Relaxed structures: Fe2OSe

In Fe2OSe, every Fe atom was replaced by Cr, Mn or Ni. Each began in the structure of Fe2OSe, and the atoms and the lattice relaxed within its symmetry.

Mn2OSe (R-3m), held on the lattice of Fe2OSe, spin-polarized, relaxed in PBEsol (VASP):
{"group": "R-3m", "cell": {"a": 3.273, "c": 15.926}, "sites": [["Mn", "6c", 0, 0, 0.2304], ["O", "3b", 0, 0, 0.5], ["Se", "3a", 0, 0, 0]]}
